Relaxed structures from a DFT study of Cu on Mo's site in MoS2 (R3m)

They can include metastable forms and reference structures, such as a clean host or a free molecule. Learned potentials proposed many of the starting structures, and made any amorphous part.

A periodic cell (CuMo15S32, net moment 5 μB), relaxed in DD-RSH-CAM:
48
Lattice="6.3508 -3.6667 -6.1949 0 7.3333 -6.1949 6.3508 3.6667 6.1949" pbc="T T T"
S 6.335 -1.747 -7.754
S 7.94 0.948 -7.756
S 4.756 0.954 -7.759
S 3.207 3.644 -7.766
S 6.353 3.667 -7.751
S 9.499 3.653 -7.767
S 4.783 6.399 -7.761
S 7.914 6.4 -7.766
S 1.626 6.362 -7.739
S 11.096 6.393 -7.702
Mo 4.744 -0.844 -6.213
Mo 7.942 -0.849 -6.21
Mo 6.351 1.844 -6.213
Mo 1.647 4.521 -6.214
Mo 11.057 4.52 -6.213
Mo 4.775 4.575 -6.213
Mo 7.932 4.58 -6.212
Mo 3.234 7.297 -6.21
Mo 6.35 7.322 -6.211
Mo 9.451 7.306 -6.211
S 6.334 -1.748 -4.672
S 7.94 0.95 -4.665
S 4.756 0.953 -4.666
S 3.205 3.643 -4.661
S 6.352 3.665 -4.674
S 9.5 3.652 -4.656
S 1.63 6.358 -4.682
S 4.787 6.396 -4.66
S 7.913 6.399 -4.655
S 11.095 6.392 -4.723
S 6.344 1.826 -1.551
S 7.93 4.573 -1.551
S 3.154 1.83 -1.536
S 9.532 1.838 -1.54
S 4.76 4.573 -1.55
S 6.353 7.326 -1.539
Cu 0.119 0.135 -0.01
Mo 4.76 2.741 -0.015
Mo 7.929 2.744 -0.015
Mo 3.172 5.502 -0.017
Mo 6.348 5.484 -0.014
Mo 9.525 5.498 -0.018
S 3.156 1.831 1.507
S 6.345 1.824 1.521
S 9.534 1.838 1.506
S 4.76 4.573 1.521
S 7.932 4.573 1.523
S 6.354 7.329 1.505

A periodic cell (CuMo15S32, charge +2, net moment 3 μB), relaxed in DD-RSH-CAM:
48
Lattice="6.3508 -3.6667 -6.1949 0 7.3333 -6.1949 6.3508 3.6667 6.1949" pbc="T T T"
S 6.363 -1.685 -7.74
S 4.766 0.98 -7.737
S 7.964 0.979 -7.737
S 3.199 3.657 -7.743
S 6.365 3.686 -7.731
S 1.614 6.388 -7.707
S 4.795 6.409 -7.745
S 7.933 6.409 -7.747
S 11.117 6.392 -7.701
Cu 6.389 -3.463 -6.2
Mo 4.781 -0.818 -6.196
Mo 7.949 -0.819 -6.197
Mo 3.178 1.838 -6.194
Mo 6.366 1.865 -6.193
Mo 4.778 4.592 -6.195
Mo 7.954 4.593 -6.196
Mo 3.228 7.283 -6.197
Mo 9.497 7.284 -6.199
S 6.363 -1.69 -4.657
S 7.967 0.976 -4.65
S 6.366 3.688 -4.656
S 1.613 6.386 -4.685
S 11.117 6.389 -4.692
S 4.765 0.977 -4.65
S 3.199 3.66 -4.646
S 9.533 3.661 -4.646
S 4.795 6.409 -4.645
S 7.934 6.408 -4.644
S 3.16 1.826 -1.526
S 6.364 1.835 -1.547
S 9.568 1.827 -1.526
S 4.779 4.562 -1.539
S 7.95 4.561 -1.539
S 3.18 7.325 -1.55
S 6.365 7.299 -1.538
Mo 6.366 0.014 -0.001
Mo 4.776 2.734 -0.001
Mo 7.954 2.735 0
Mo 3.203 5.506 0.001
Mo 6.366 5.475 0.001
Mo 4.761 8.19 -0.004
Mo 7.97 8.192 -0.002
S 3.162 1.827 1.525
S 6.365 1.834 1.547
S 9.568 1.826 1.524
S 4.78 4.56 1.541
S 7.95 4.56 1.542
S 6.365 7.302 1.534

A periodic cell (CuMo15S32, charge -4, net moment 1 μB), relaxed in HSE06:
48
Lattice="6.3508 -3.6667 -6.1949 0 7.3333 -6.1949 6.3508 3.6667 6.1949" pbc="T T T"
S 4.773 0.959 -7.753
S 7.936 0.961 -7.753
S 3.208 3.669 -7.754
S 6.354 3.682 -7.75
S 9.501 3.671 -7.753
S 6.354 -1.734 -7.732
S 1.641 6.41 -7.692
S 11.068 6.411 -7.692
Mo 4.756 -0.837 -6.205
Mo 7.951 -0.834 -6.205
Mo 3.212 1.865 -6.203
Mo 6.355 1.864 -6.208
Mo 9.499 1.867 -6.203
Mo 1.653 4.52 -6.193
Mo 11.057 4.523 -6.192
Mo 4.783 4.587 -6.204
Mo 7.927 4.587 -6.203
Mo 3.278 7.328 -6.192
Mo 6.355 7.309 -6.201
Mo 9.432 7.333 -6.191
S 6.354 -1.751 -4.694
S 4.777 0.957 -4.657
S 7.932 0.96 -4.656
S 6.355 3.678 -4.662
S 1.668 6.39 -4.666
S 11.041 6.392 -4.665
S 3.218 3.661 -4.645
S 9.492 3.662 -4.645
S 4.802 6.405 -4.643
S 7.908 6.406 -4.643
S 4.794 -0.923 -1.56
S 7.916 -0.922 -1.558
S 3.161 1.837 -1.518
S 6.353 1.836 -1.528
S 9.544 1.838 -1.519
S 4.757 4.595 -1.529
S 7.95 4.596 -1.529
S 6.353 7.349 -1.517
Mo 4.759 2.756 -0.002
Mo 7.949 2.757 -0.002
Mo 6.354 5.506 0
Cu 6.355 10.608 0.034
S 3.156 1.842 1.512
S 6.354 1.835 1.523
S 9.55 1.844 1.512
S 4.754 4.596 1.526
S 7.954 4.596 1.525
S 6.354 7.346 1.517

A periodic cell (CuMo15S32, charge -4, net moment 1 μB), relaxed in DD-RSH-CAM:
48
Lattice="6.3508 -3.6667 -6.1949 0 7.3333 -6.1949 6.3508 3.6667 6.1949" pbc="T T T"
S 4.773 0.963 -7.754
S 7.933 0.962 -7.753
S 3.211 3.666 -7.754
S 6.353 3.683 -7.751
S 9.494 3.665 -7.753
S 7.913 6.41 -7.751
S 6.355 -1.723 -7.742
S 1.652 6.407 -7.708
S 11.056 6.403 -7.71
Mo 4.763 -0.828 -6.207
Mo 7.948 -0.83 -6.206
Mo 3.206 1.862 -6.203
Mo 6.354 1.865 -6.208
Mo 9.502 1.861 -6.202
Mo 1.665 4.526 -6.193
Mo 11.042 4.522 -6.192
Mo 4.784 4.583 -6.204
Mo 7.924 4.583 -6.203
Mo 3.278 7.326 -6.192
Mo 6.355 7.314 -6.201
Mo 9.434 7.321 -6.191
S 6.355 -1.743 -4.689
S 4.777 0.961 -4.655
S 7.931 0.96 -4.656
S 6.354 3.679 -4.66
S 3.222 3.656 -4.645
S 9.485 3.655 -4.644
S 1.684 6.388 -4.647
S 4.805 6.406 -4.646
S 7.904 6.405 -4.645
S 11.026 6.385 -4.645
S 4.796 -0.922 -1.557
S 3.162 1.837 -1.517
S 6.354 1.836 -1.529
S 9.547 1.834 -1.516
S 4.76 4.597 -1.531
S 7.947 4.596 -1.532
S 6.353 7.358 -1.513
Mo 4.762 2.76 -0.002
Mo 7.949 2.759 -0.002
Mo 6.355 5.51 0
Cu 6.354 10.602 0.039
S 3.157 1.843 1.51
S 6.355 1.835 1.523
S 9.553 1.841 1.509
S 4.756 4.597 1.528
S 7.952 4.597 1.528
S 6.355 7.356 1.512
